Relaxed structures: Ag2GeSSe2

Films of Ag2GeSSe2 with (010) faces were cut to different thicknesses. Each has the bulk's composition, and bare surfaces. Indices refer to the conventional cell of the ordered crystal (Cmc21). The in-plane lattice was held at the bulk's, and all atoms relaxed.

Ag2GeSSe2 (Cmc21), relaxed in r2SCAN+rVV10:
{"group": "Cmc2_1", "cell": {"a": 12.101, "b": 7.22, "c": 6.562}, "sites": [["Ag", "8b", 0.1378, 0.1501, 0.4986], ["Ge", "4a", 0, 0.3438, 0.0233], ["S", "4a", 0, 0.3658, 0.664], ["Se", "8b", 0.1632, 0.1953, 0.1059]]}

The (010) surface of Ag2GeSSe2 (Cmc21), 3.6 Å film, relaxed in HSE06:
12
Lattice="12.4226 0 0 0 6.5901 0 0 0 14.5833" pbc="T T F"
Se 1.947 0.865 6.167
Se 10.476 0.865 6.167
S 6.211 1.232 6.847
Ge 0 6.446 6.81
Ag 4.106 6.487 7.249
Ag 8.317 6.487 7.249
Ag 2.105 3.192 7.334
Ag 10.317 3.192 7.334
S 0 4.528 7.736
Ge 6.211 3.151 7.773
Se 4.265 4.16 8.416
Se 8.158 4.16 8.416

The (010) surface of Ag2GeSSe2 (Cmc21), 3.6 Å film, relaxed in PBEsol:
12
Lattice="12.1258 0 0 0 6.5766 0 0 0 14.5833" pbc="T T F"
Se 1.964 0.898 6.173
Se 10.162 0.898 6.173
Ge 0 6.436 6.779
S 6.063 1.175 6.953
Ag 2.056 3.176 7.304
Ag 10.07 3.176 7.304
Ag 4.007 6.464 7.28
Ag 8.119 6.464 7.28
S 0 4.464 7.63
Ge 6.063 3.147 7.805
Se 4.099 4.187 8.41
Se 8.027 4.187 8.41

The (010) surface of Ag2GeSSe2 (Cmc21), 3.6 Å film, relaxed in r2SCAN:
12
Lattice="12.2927 0 0 0 6.593 0 0 0 14.5833" pbc="T T F"
Se 1.952 0.875 6.147
Se 10.34 0.875 6.147
Ge 0 6.451 6.775
S 6.146 1.221 6.903
Ag 2.093 3.189 7.306
Ag 10.2 3.189 7.306
Ag 4.053 6.485 7.277
Ag 8.239 6.485 7.277
S 0 4.517 7.68
Ge 6.146 3.155 7.808
Se 4.194 4.171 8.436
Se 8.099 4.171 8.436

The (010) surface of Ag2GeSSe2 (Cmc21), 3.6 Å film, relaxed in r2SCAN+rVV10:
12
Lattice="12.0973 0 0 0 6.563 0 0 0 14.5833" pbc="T T F"
Se 1.953 0.874 6.083
Se 10.145 0.874 6.083
Ge 0 6.432 6.721
S 6.049 1.237 6.92
Ag 2.065 3.155 7.275
Ag 10.032 3.155 7.275
Ag 3.984 6.436 7.308
Ag 8.113 6.436 7.308
S 0 4.519 7.663
Ge 6.049 3.151 7.862
Se 4.096 4.155 8.501
Se 8.001 4.155 8.501

The (010) surface of Ag2GeSSe2 (Cmc21), 7.1 Å film, relaxed in HSE06:
24
Lattice="12.4226 0 0 0 6.5901 0 0 0 18.1346" pbc="T T F"
Se 1.928 0.437 6.751
Se 10.495 0.437 6.751
S 6.211 1.074 7.087
Ge 6.211 3.176 7.217
Se 4.29 4.436 7.184
Se 8.132 4.436 7.184
Ag 2.208 2.917 7.368
Ag 10.215 2.917 7.368
Ge 0 6.576 7.944
S 0 4.145 8.078
Ag 4 0.516 8.383
Ag 8.423 0.516 8.383
Ag 4 3.811 9.752
Ag 8.423 3.811 9.752
S 0 0.85 10.057
Ge 0 3.281 10.19
Ag 2.208 6.213 10.766
Ag 10.215 6.213 10.766
Ge 6.211 6.471 10.917
Se 4.29 1.141 10.95
Se 8.132 1.141 10.95
S 6.211 4.369 11.048
Se 1.928 3.732 11.383
Se 10.495 3.732 11.383

The (010) surface of Ag2GeSSe2 (Cmc21), 7.1 Å film, relaxed in PBEsol:
24
Lattice="12.1258 0 0 0 6.5766 0 0 0 18.1346" pbc="T T F"
Se 1.929 0.46 6.778
Se 10.196 0.46 6.778
S 6.063 1.061 7.16
Se 4.136 4.485 7.195
Se 7.99 4.485 7.195
Ge 6.063 3.19 7.282
Ag 2.188 2.873 7.52
Ag 9.938 2.873 7.52
S 0 4.072 8.031
Ge 0 6.515 7.975
Ag 3.923 0.523 8.431
Ag 8.203 0.523 8.431
Ag 3.923 3.811 9.703
Ag 8.203 3.811 9.703
S 0 0.784 10.104
Ge 0 3.226 10.159
Ag 2.188 6.162 10.615
Ag 9.938 6.162 10.615
Se 4.136 1.197 10.94
Se 7.99 1.197 10.94
Ge 6.063 6.479 10.853
S 6.063 4.349 10.975
Se 1.929 3.748 11.356
Se 10.196 3.748 11.356

The (010) surface of Ag2GeSSe2 (Cmc21), 7.1 Å film, relaxed in r2SCAN:
24
Lattice="12.2927 0 0 0 6.593 0 0 0 18.1346" pbc="T T F"
Se 1.923 0.441 6.75
Se 10.37 0.441 6.75
Se 4.239 4.457 7.133
Se 8.054 4.457 7.133
S 6.146 1.063 7.172
Ge 6.146 3.173 7.2
Ag 2.216 2.894 7.45
Ag 10.076 2.894 7.45
Ge 0 6.557 7.947
S 0 4.118 8.069
Ag 3.918 0.551 8.444
Ag 8.375 0.551 8.444
Ag 3.918 3.847 9.69
Ag 8.375 3.847 9.69
S 0 0.822 10.065
Ge 0 3.261 10.188
Ag 2.216 6.191 10.685
Ag 10.076 6.191 10.685
Ge 6.146 6.47 10.934
Se 4.239 1.161 11.002
Se 8.054 1.161 11.002
S 6.146 4.359 10.962
Se 1.923 3.738 11.385
Se 10.37 3.738 11.385

The (010) surface of Ag2GeSSe2 (Cmc21), 7.1 Å film, relaxed in r2SCAN+rVV10:
24
Lattice="12.0973 0 0 0 6.563 0 0 0 18.1346" pbc="T T F"
Se 1.914 0.433 6.732
Se 10.184 0.433 6.732
S 6.049 1.045 7.145
Se 4.158 4.456 7.123
Se 7.939 4.456 7.123
Ge 6.049 3.156 7.196
Ag 2.173 2.869 7.457
Ag 9.924 2.869 7.457
Ge 0 6.527 7.934
S 0 4.102 8.086
Ag 3.866 0.554 8.471
Ag 8.232 0.554 8.471
Ag 3.866 3.835 9.663
Ag 8.232 3.835 9.663
S 0 0.82 10.049
Ge 0 3.245 10.2
Ag 2.173 6.15 10.678
Ag 9.924 6.15 10.678
Ge 6.049 6.438 10.939
Se 4.158 1.175 11.012
Se 7.939 1.175 11.012
S 6.049 4.327 10.99
Se 1.914 3.715 11.403
Se 10.184 3.715 11.403

The (010) surface of Ag2GeSSe2 (Cmc21), 10.7 Å film, relaxed in HSE06:
36
Lattice="12.4226 0 0 0 6.5901 0 0 0 21.6859" pbc="T T F"
S 6.211 1.153 6.376
Se 1.888 0.482 6.617
Se 10.535 0.482 6.617
Ge 6.211 3.108 7.175
Ag 2.133 2.937 7.288
Ag 10.29 2.937 7.288
Se 4.304 4.3 7.581
Se 8.119 4.3 7.581
Ag 4.243 0.442 7.844
Ag 8.179 0.442 7.844
Ge 0 0.081 7.884
S 0 4.24 8.047
S 0 1.037 10.011
Ag 4.337 3.35 10.073
Ag 8.086 3.35 10.073
Ge 0 3.403 10.163
Se 4.241 0.724 10.468
Se 8.181 0.724 10.468
Se 1.97 4.019 11.218
Se 10.453 4.019 11.218
Ge 6.211 0.108 11.523
Ag 1.875 0.055 11.613
Ag 10.548 0.055 11.613
S 6.211 4.332 11.675
S 6.211 0.945 13.639
Ge 6.211 3.376 13.802
Ag 1.968 3.737 13.842
Ag 10.455 3.737 13.842
Se 1.907 1.005 14.105
Se 10.515 1.005 14.105
Ag 4.078 6.232 14.398
Ag 8.344 6.232 14.398
Ge 0 6.403 14.511
Se 4.323 3.777 15.069
Se 8.099 3.777 15.069
S 0 4.448 15.31

The (010) surface of Ag2GeSSe2 (Cmc21), 10.7 Å film, relaxed in PBEsol:
36
Lattice="12.1258 0 0 0 6.5766 0 0 0 21.6859" pbc="T T F"
S 6.063 1.185 6.574
Se 1.88 0.496 6.723
Se 10.246 0.496 6.723
Ge 6.063 3.156 7.435
Ag 2.178 2.88 7.515
Ag 9.948 2.88 7.515
Se 4.148 4.477 7.581
Se 7.978 4.477 7.581
Ag 4.123 0.607 8.036
Ag 8.003 0.607 8.036
S 0 4.12 8
Ge 0 6.574 8.003
Ag 4.313 3.189 9.839
Ag 7.813 3.189 9.839
S 0 0.934 10.147
Ge 0 3.309 10.139
Se 4.036 0.708 10.6
Se 8.089 0.708 10.6
Se 2.026 3.996 11.085
Se 10.099 3.996 11.085
Ge 6.063 0.021 11.547
S 6.063 4.222 11.539
Ag 1.75 6.477 11.847
Ag 10.376 6.477 11.847
S 6.063 0.831 13.686
Ge 6.063 3.285 13.683
Ag 1.94 3.895 13.65
Ag 10.185 3.895 13.65
Se 1.915 1.189 14.105
Se 10.211 1.189 14.105
Ag 3.885 6.169 14.171
Ag 8.241 6.169 14.171
Ge 0 6.444 14.251
Se 4.183 3.784 14.963
Se 7.942 3.784 14.963
S 0 4.473 15.112

The (010) surface of Ag2GeSSe2 (Cmc21), 10.7 Å film, relaxed in r2SCAN:
36
Lattice="12.2927 0 0 0 6.593 0 0 0 21.6859" pbc="T T F"
S 6.146 1.185 6.496
Se 1.88 0.474 6.652
Se 10.412 0.474 6.652
Ge 6.146 3.168 7.259
Ag 2.203 2.891 7.41
Ag 10.089 2.891 7.41
Se 4.245 4.437 7.517
Se 8.047 4.437 7.517
Ge 0 0.023 7.923
Ag 4.155 0.592 7.988
Ag 8.138 0.592 7.988
S 0 4.169 7.994
Ag 4.352 3.234 9.864
Ag 7.94 3.234 9.864
S 0 0.97 10.058
Ge 0 3.34 10.115
Se 4.142 0.698 10.591
Se 8.15 0.698 10.591
Se 2.004 3.994 11.095
Se 10.288 3.994 11.095
Ge 6.146 0.043 11.571
S 6.146 4.266 11.628
Ag 1.794 6.531 11.822
Ag 10.499 6.531 11.822
S 6.146 0.873 13.692
Ag 1.992 3.889 13.698
Ag 10.301 3.889 13.698
Ge 6.146 3.319 13.763
Se 1.901 1.141 14.169
Se 10.392 1.141 14.169
Ag 3.943 6.187 14.276
Ag 8.35 6.187 14.276
Ge 0 6.464 14.427
Se 4.266 3.771 15.034
Se 8.027 3.771 15.034
S 0 4.482 15.19

The (010) surface of Ag2GeSSe2 (Cmc21), 10.7 Å film, relaxed in r2SCAN+rVV10:
36
Lattice="12.0973 0 0 0 6.563 0 0 0 21.6859" pbc="T T F"
S 6.049 1.208 6.445
Se 1.883 0.454 6.659
Se 10.214 0.454 6.659
Ge 6.049 3.165 7.286
Ag 2.182 2.855 7.428
Ag 9.915 2.855 7.428
Se 4.161 4.463 7.518
Se 7.936 4.463 7.518
Ge 0 0.004 7.919
Ag 4.15 0.627 8.044
Ag 7.948 0.627 8.044
S 0 4.134 7.981
Ag 4.342 3.19 9.812
Ag 7.756 3.19 9.812
S 0 0.951 10.051
Ge 0 3.311 10.099
Se 4.044 0.693 10.625
Se 8.054 0.693 10.625
Se 2.005 3.975 11.061
Se 10.092 3.975 11.061
Ge 6.049 0.03 11.587
S 6.049 4.233 11.635
Ag 1.707 6.472 11.874
Ag 10.39 6.472 11.874
Ag 1.899 3.909 13.642
Ag 10.198 3.909 13.642
S 6.049 0.852 13.705
Ge 6.049 3.285 13.767
Se 1.888 1.181 14.168
Se 10.21 1.181 14.168
Ag 3.867 6.137 14.258
Ag 8.231 6.137 14.258
Ge 0 6.447 14.4
Se 4.166 3.735 15.027
Se 7.932 3.735 15.027
S 0 4.489 15.241
